Relaxed structures: In6P2AsSb3

In In6P2AsSb3, one In atom in 12 (site 6 of 6) was replaced by Cd or Pb. All runs used one cell of 24 atoms, in which the atoms and the lattice relaxed.

In6P2AsSb3 (Pmm2), relaxed in r2SCAN+rVV10:
{"group": "Pmm2", "cell": {"a": 4.413, "b": 4.413, "c": 18.669}, "sites": [["As", "1c", 0.5, 0, 0.4108], ["In", "1a", 0, 0, 0.002], ["In", "1a", 0, 0, 0.3311], ["In", "1a", 0, 0, 0.6726], ["In", "1d", 0.5, 0.5, 0.1493], ["In", "1d", 0.5, 0.5, 0.4904], ["In", "1d", 0.5, 0.5, 0.8547], ["P", "1b", 0, 0.5, 0.9286], ["P", "1c", 0.5, 0, 0.0753], ["Sb", "1b", 0, 0.5, 0.2402], ["Sb", "1b", 0, 0.5, 0.5816], ["Sb", "1c", 0.5, 0, 0.7635]]}

In6P2AsSb3 (Pmm2), relaxed in HSE06:
{"group": "Pmm2", "cell": {"a": 4.426, "b": 4.426, "c": 18.753}, "sites": [["As", "1c", 0.5, 0, 0.4109], ["In", "1a", 0, 0, 0.0019], ["In", "1a", 0, 0, 0.331], ["In", "1a", 0, 0, 0.6726], ["In", "1d", 0.5, 0.5, 0.1495], ["In", "1d", 0.5, 0.5, 0.4907], ["In", "1d", 0.5, 0.5, 0.8543], ["P", "1b", 0, 0.5, 0.9283], ["P", "1c", 0.5, 0, 0.0754], ["Sb", "1b", 0, 0.5, 0.2403], ["Sb", "1b", 0, 0.5, 0.5817], ["Sb", "1c", 0.5, 0, 0.7633]]}

Cd substituting for In (site 6 of 6) in In6P2AsSb3 (Pmm2), 1 in 12, relaxed in r2SCAN:
24
Lattice="4.4124 4.3753 0 4.4124 -4.3753 0 4.4124 0 -19.0172" pbc="T T T"
In 4.412 0 -18.987
In 8.825 0 -18.987
P 6.619 -0.015 -17.579
P 11.031 0.015 -17.579
In 6.619 -2.188 -16.171
In 6.619 2.188 -16.206
Sb 8.835 -2.188 -14.456
Sb 8.815 2.188 -14.456
In 4.412 0 -12.736
In 8.825 0 -12.736
As 6.619 -0.003 -11.222
As 11.031 0.003 -11.222
In 6.619 -2.188 -9.708
In 6.619 2.188 -9.716
Sb 4.409 -2.188 -7.971
Sb 4.416 2.188 -7.971
In 4.412 0 -6.217
In 8.825 0 -6.217
Sb 2.206 -0.043 -4.504
Sb 6.619 0.043 -4.504
In 6.619 -2.188 -2.731
Cd 6.619 2.188 -2.642
P 4.437 -2.188 -1.355
P 4.388 2.188 -1.355

Cd substituting for In (site 6 of 6) in In6P2AsSb3 (Pmm2), 1 in 12, relaxed in PBEsol:
24
Lattice="4.3849 4.35 0 4.3849 -4.35 0 4.3849 0 -18.9292" pbc="T T T"
In 4.385 0 -18.904
In 8.77 0 -18.904
P 6.577 -0.015 -17.504
P 10.962 0.015 -17.504
In 6.577 -2.175 -16.103
In 6.577 2.175 -16.139
Sb 8.78 -2.175 -14.394
Sb 8.759 2.175 -14.394
In 4.385 0 -12.679
In 8.77 0 -12.679
As 6.577 -0.002 -11.17
As 10.962 0.002 -11.17
In 6.577 -2.175 -9.662
In 6.577 2.175 -9.664
Sb 4.384 -2.175 -7.925
Sb 4.385 2.175 -7.925
In 4.385 0 -6.179
In 8.77 0 -6.179
Sb 2.192 -0.059 -4.471
Sb 6.577 0.059 -4.471
In 6.577 -2.175 -2.727
Cd 6.577 2.175 -2.62
P 4.404 -2.175 -1.357
P 4.366 2.175 -1.357

Cd substituting for In (site 6 of 6) in In6P2AsSb3 (Pmm2), 1 in 12, relaxed in r2SCAN+rVV10:
24
Lattice="4.3908 4.3541 0 4.3908 -4.3541 0 4.3908 0 -18.9377" pbc="T T T"
In 4.391 0 -18.908
In 8.782 0 -18.908
P 6.586 -0.016 -17.507
P 10.977 0.016 -17.507
In 6.586 -2.177 -16.103
In 6.586 2.177 -16.14
Sb 8.792 -2.177 -14.395
Sb 8.771 2.177 -14.395
In 4.391 0 -12.682
In 8.782 0 -12.682
As 6.586 -0.003 -11.175
As 10.977 0.003 -11.175
In 6.586 -2.177 -9.669
In 6.586 2.177 -9.674
Sb 4.389 -2.177 -7.936
Sb 4.393 2.177 -7.936
In 4.391 0 -6.189
In 8.782 0 -6.189
Sb 2.195 -0.049 -4.482
Sb 6.586 0.049 -4.482
In 6.586 -2.177 -2.725
Cd 6.586 2.177 -2.625
P 4.416 -2.177 -1.351
P 4.366 2.177 -1.351

Pb substituting for In (site 6 of 6) in In6P2AsSb3 (Pmm2), 1 in 12, relaxed in r2SCAN:
24
Lattice="4.4992 4.4313 0 4.4992 -4.4313 0 4.4992 0 -18.8216" pbc="T T T"
In 4.499 0 -18.718
In 8.998 0 -18.718
P 6.749 -0.028 -17.369
P 11.248 0.028 -17.369
In 6.749 2.216 -16.009
In 6.749 -2.216 -15.944
Sb 9.017 -2.216 -14.298
Sb 8.98 2.216 -14.298
In 4.499 0 -12.59
In 8.998 0 -12.59
As 6.749 -0.011 -11.119
As 11.248 0.011 -11.119
In 6.749 -2.216 -9.604
In 6.749 2.216 -9.639
Sb 4.486 -2.216 -7.932
Sb 4.512 2.216 -7.932
In 4.499 0 -6.216
In 8.998 0 -6.216
Sb 6.749 -0.053 -4.533
Sb 2.25 0.053 -4.533
In 6.749 -2.216 -2.724
Pb 6.749 2.216 -2.673
P 4.628 -2.216 -1.269
P 4.371 2.216 -1.269

Pb substituting for In (site 6 of 6) in In6P2AsSb3 (Pmm2), 1 in 12, relaxed in PBEsol:
24
Lattice="4.4755 4.4079 0 4.4755 -4.4079 0 4.4755 0 -18.7212" pbc="T T T"
In 4.476 0 -18.617
In 8.951 0 -18.617
P 6.713 -0.025 -17.28
P 11.189 0.025 -17.28
In 6.713 -2.204 -15.865
In 6.713 2.204 -15.929
Sb 8.97 -2.204 -14.227
Sb 8.932 2.204 -14.227
In 4.476 0 -12.524
In 8.951 0 -12.524
As 6.713 -0.013 -11.061
As 11.189 0.013 -11.061
In 6.713 2.204 -9.59
In 6.713 -2.204 -9.548
Sb 4.46 -2.204 -7.887
Sb 4.491 2.204 -7.887
In 4.476 0 -6.179
In 8.951 0 -6.179
Sb 6.713 -0.063 -4.503
Sb 2.238 0.063 -4.503
In 6.713 -2.204 -2.69
Pb 6.713 2.204 -2.669
P 4.586 -2.204 -1.264
P 4.365 2.204 -1.264

Pb substituting for In (site 6 of 6) in In6P2AsSb3 (Pmm2), 1 in 12, relaxed in r2SCAN+rVV10:
24
Lattice="4.4816 4.4104 0 4.4816 -4.4104 0 4.4816 0 -18.7146" pbc="T T T"
In 4.482 0 -18.613
In 8.963 0 -18.613
P 6.722 -0.031 -17.273
P 11.204 0.031 -17.273
In 6.722 -2.205 -15.851
In 6.722 2.205 -15.926
Sb 8.985 -2.205 -14.219
Sb 8.942 2.205 -14.219
In 4.482 0 -12.517
In 8.963 0 -12.517
As 6.722 -0.012 -11.057
As 11.204 0.012 -11.057
In 6.722 2.205 -9.586
In 6.722 -2.205 -9.548
Sb 4.468 -2.205 -7.888
Sb 4.495 2.205 -7.888
In 4.482 0 -6.178
In 8.963 0 -6.178
Sb 2.241 0.047 -4.505
Sb 6.722 -0.047 -4.505
In 6.722 -2.205 -2.713
Pb 6.722 2.205 -2.644
P 4.614 -2.205 -1.262
P 4.349 2.205 -1.262

Pb substituting for In (site 6 of 6) in In6P2AsSb3 (Pmm2), 1 in 12, relaxed in HSE06:
24
Lattice="4.4909 4.4245 0 4.4909 -4.4245 0 4.4909 0 -18.8226" pbc="T T T"
In 4.491 0 -18.722
In 8.982 0 -18.722
P 6.736 -0.026 -17.368
P 11.227 0.026 -17.368
In 6.736 2.212 -16.005
In 6.736 -2.212 -15.945
Sb 8.999 -2.212 -14.297
Sb 8.965 2.212 -14.297
In 4.491 0 -12.591
In 8.982 0 -12.591
As 6.736 -0.011 -11.117
As 11.227 0.011 -11.117
In 6.736 -2.212 -9.599
In 6.736 2.212 -9.635
Sb 4.477 -2.212 -7.929
Sb 4.505 2.212 -7.929
In 4.491 0 -6.216
In 8.982 0 -6.216
Sb 6.736 -0.058 -4.534
Sb 2.245 0.058 -4.534
In 6.736 -2.212 -2.719
Pb 6.736 2.212 -2.69
P 4.607 -2.212 -1.278
P 4.375 2.212 -1.278
